Relaxed structures: NiSi2

In NiSi2, every Si atom was replaced by V, Cu or W. Each began in the structure of NiSi2, and the atoms and the lattice relaxed within its symmetry.

NiCu2 (Fm-3m), relaxed in PBE (VASP):
{"group": "Fm-3m", "cell": {"a": 5.493}, "sites": [["Cu", "8c", 0.25, 0.25, 0.25], ["Ni", "4a", 0, 0, 0]]}

NiW2 (Fm-3m), unstable to distortion according to a learned potential, relaxed in PBE (VASP):
{"group": "Fm-3m", "cell": {"a": 5.776}, "sites": [["Ni", "4a", 0, 0, 0], ["W", "8c", 0.25, 0.25, 0.25]]}
